Crystal record: NaLiHfWO6 (R3)

NaLiHfWO6 was built from Li2HfWO6 (R3; itself made from LiTaO3 by substitution) by replacing 50% of the Li by Na in an ordered pattern.

How was it computed?
The geometry is from PBE (VASP, 520 eV cutoff) under symmetry constraints. Single-point runs followed with the hybrid HSEsol (VASP). Values from the machine-learned potential PET-OMat-S follow a separate relaxation.

Computing times, on virtual CPUs of a shared server
Method | k-points | One run
PBE (VASP) | 6×6×6 | 2.6 min on 1 CPU
r2SCAN (VASP) | 6×6×6 | 2.5 min on 4 CPUs
HSEsol (VASP) | 3×3×3 | 7.6 min on 2 CPUs
PET-OMat-S | n/a | under 1 s on 1 CPU
One run is the wall time to compute the 10-atom cell from scratch, at fixed geometry with those k-points, plus any analysis of its bands, orbitals and charges, which differs between methods.

Spin-orbit coupling is left out of the properties listed below, though the crystal holds W.

Where are the atoms?
The crystal is trigonal (R3). Its primitive cell in POSCAR format:
NaLiHfWO6
1.0
2.7241 1.5728 4.6073
-2.7241 1.5728 4.6073
0 -3.1455 4.6073
Na Li O Hf W
1 1 6 1 1
Direct
0.2592 0.2592 0.2592
0.793 0.793 0.793
0.8286 0.6722 0.2166
0.3283 0.7481 0.1334
0.7481 0.1334 0.3283
0.1334 0.3283 0.7481
0.2166 0.8286 0.6722
0.6722 0.2166 0.8286
0.4983 0.4983 0.4983
0.9987 0.9987 0.9987

What does the calculation predict?
Property | Method and value
Band gap (eV) | PBE gives 2.78, HSEsol gives 3.94
Formation energy (eV/atom) | PBE gives −2.569
Volume per atom (Å³) | PBE gives 11.84, PET-OMat-S gives 11.85
Bulk modulus (GPa) | PET-OMat-S gives 110

In PBE the gap is nearly direct; the valence edge is mainly O p; the conduction edge is mainly W d.

What is known of its stability?
At 0 K, PET-OMat-S finds no imaginary vibration in a supercell of 80 atoms. Its PBE energy of mixing from Li2HfWO6 and Na2HfWO6 in the R3 structure is +20 meV/atom.